Relaxed structures: Nb5Sb4

Films of Nb5Sb4 with (001) faces were cut to different thicknesses. Each has the bulk's composition, and bare surfaces. The in-plane lattice was held at the bulk's, and all atoms relaxed.

Nb5Sb4 (I4/m), relaxed in PBE (Quantum ESPRESSO):
{"group": "I4/m", "cell": {"a": 10.407, "c": 3.579}, "sites": [["Nb", "2a", 0, 0, 0], ["Nb", "8h", 0.1272, 0.1879, 0.5], ["Sb", "8h", 0.0535, 0.7069, 0]]}

The (001) surface of Nb5Sb4 (I4/m), 3.6 Å film, relaxed in PBE (Quantum ESPRESSO):
18
Lattice="10.4074 0 0 0 10.4074 0 0 0 14.7869" pbc="T T F"
Nb 5.204 5.204 5.978
Sb 6.169 2.145 6.052
Sb 2.145 4.238 6.052
Sb 8.263 6.169 6.052
Sb 4.238 8.263 6.052
Nb 8.56 0.955 7.185
Nb 0.955 1.847 7.185
Nb 9.452 8.56 7.185
Nb 1.847 9.452 7.185
Nb 4.249 3.357 7.602
Nb 7.051 4.249 7.602
Nb 3.357 6.159 7.602
Nb 6.159 7.051 7.602
Sb 3.059 0.965 8.735
Sb 9.442 3.059 8.735
Sb 0.965 7.348 8.735
Sb 7.348 9.442 8.735
Nb 0 0 8.809

The (001) surface of Nb5Sb4 (I4/m), 5.4 Å film, relaxed in PBE (Quantum ESPRESSO):
27
Lattice="10.4074 0 0 0 10.4074 0 0 0 16.5738" pbc="T T F"
Sb 5.93 2.479 6.169
Sb 2.479 4.477 6.169
Sb 7.929 5.93 6.169
Sb 4.477 7.929 6.169
Nb 5.204 5.204 6.693
Nb 8.435 1.467 6.97
Nb 1.467 1.972 6.97
Nb 8.94 8.435 6.97
Nb 1.972 8.94 6.97
Nb 0 0 8.287
Sb 3.533 0.441 8.287
Nb 3.861 3.246 8.287
Sb 9.967 3.533 8.287
Nb 7.161 3.861 8.287
Nb 3.246 6.546 8.287
Sb 0.441 6.874 8.287
Nb 6.546 7.161 8.287
Sb 6.874 9.967 8.287
Nb 8.435 1.467 9.604
Nb 1.467 1.972 9.604
Nb 8.94 8.435 9.604
Nb 1.972 8.94 9.604
Nb 5.204 5.204 9.881
Sb 5.93 2.479 10.405
Sb 2.479 4.477 10.405
Sb 7.929 5.93 10.405
Sb 4.477 7.929 10.405

The (001) surface of Nb5Sb4 (I4/m), 7.1 Å film, relaxed in PBE (Quantum ESPRESSO):
36
Lattice="10.4074 0 0 0 10.4074 0 0 0 18.3607" pbc="T T F"
Sb 6.058 2.345 6.237
Sb 2.345 4.35 6.237
Sb 8.062 6.058 6.237
Sb 4.35 8.062 6.237
Nb 5.204 5.204 6.576
Nb 8.639 1.188 6.686
Nb 1.188 1.768 6.686
Nb 9.219 8.639 6.686
Nb 1.768 9.219 6.686
Nb 3.948 3.264 8.239
Nb 7.144 3.948 8.239
Nb 3.264 6.46 8.239
Nb 6.46 7.144 8.239
Sb 3.12 0.577 8.303
Sb 9.83 3.12 8.303
Sb 0.577 7.287 8.303
Sb 7.287 9.83 8.303
Nb 0 0 8.462
Nb 5.204 5.204 9.898
Nb 8.467 1.256 10.122
Nb 1.256 1.94 10.122
Sb 5.781 2.084 10.057
Sb 2.084 4.627 10.057
Sb 8.324 5.781 10.057
Sb 4.627 8.324 10.057
Nb 9.151 8.467 10.122
Nb 1.94 9.151 10.122
Nb 4.015 3.436 11.675
Nb 6.972 4.015 11.675
Nb 3.436 6.392 11.675
Nb 6.392 6.972 11.675
Nb 0 0 11.785
Sb 2.859 0.854 12.124
Sb 9.553 2.859 12.124
Sb 0.854 7.549 12.124
Sb 7.549 9.553 12.124
